Relaxed structures: Pb2Sn2SeTe3

In Pb2Sn2SeTe3, every Pb atom was replaced by Ge or Hg. Each began in the structure of Pb2Sn2SeTe3, and the atoms and the lattice relaxed within its symmetry.

Pb2Sn2SeTe3 (C2/m), relaxed in r2SCAN (VASP):
{"group": "C2/m", "cell": {"a": 14.925, "b": 4.504, "c": 7.783, "beta": 99.98}, "sites": [["Pb", "4i", 0.1256, 0, 0.3624], ["Se", "2a", 0, 0, 0], ["Sn", "4i", 0.1163, 0.5, 0.8833], ["Te", "2d", 0, 0.5, 0.5], ["Te", "4i", 0.2406, 0, 0.7578]]}

Ge2Sn2SeTe3 (C2/m), unstable to distortion according to a learned potential, relaxed in PBEsol (VASP):
{"group": "C2/m", "cell": {"a": 14.086, "b": 4.249, "c": 7.404, "beta": 100.08}, "sites": [["Ge", "4i", 0.1227, 0, 0.3706], ["Se", "2a", 0, 0, 0], ["Sn", "4i", 0.1202, 0.5, 0.8845], ["Te", "2d", 0, 0.5, 0.5], ["Te", "4i", 0.249, 0, 0.7284]]}

Hg2Sn2SeTe3 (C2/m), unstable to distortion according to a learned potential, relaxed in r2SCAN (VASP):
{"group": "C2/m", "cell": {"a": 14.191, "b": 4.287, "c": 7.716, "beta": 96.75}, "sites": [["Hg", "4i", 0.1187, 0, 0.3662], ["Se", "2a", 0, 0, 0], ["Sn", "4i", 0.1216, 0.5, 0.8865], ["Te", "2d", 0, 0.5, 0.5], ["Te", "4i", 0.2453, 0.5, 0.2424]]}

Hg2Sn2SeTe3 (C2/m), held on the lattice of Pb2Sn2SeTe3, relaxed in r2SCAN (VASP):
{"group": "C2/m", "cell": {"a": 14.929, "b": 4.503, "c": 7.784, "beta": 100.01}, "sites": [["Hg", "4i", 0.1104, 0, 0.3563], ["Se", "2a", 0, 0, 0], ["Sn", "4i", 0.1263, 0.5, 0.8853], ["Te", "2d", 0, 0.5, 0.5], ["Te", "4i", 0.2491, 0, 0.7532]]}

Hg2Sn2SeTe3 (C2/m), held on the lattice of Pb2Sn2SeTe3, relaxed in PBEsol (VASP):
{"group": "C2/m", "cell": {"a": 14.727, "b": 4.443, "c": 7.681, "beta": 100.03}, "sites": [["Hg", "4i", 0.1154, 0, 0.3621], ["Se", "2a", 0, 0, 0], ["Sn", "4i", 0.1238, 0.5, 0.8854], ["Te", "2d", 0, 0.5, 0.5], ["Te", "4i", 0.2492, 0, 0.7485]]}
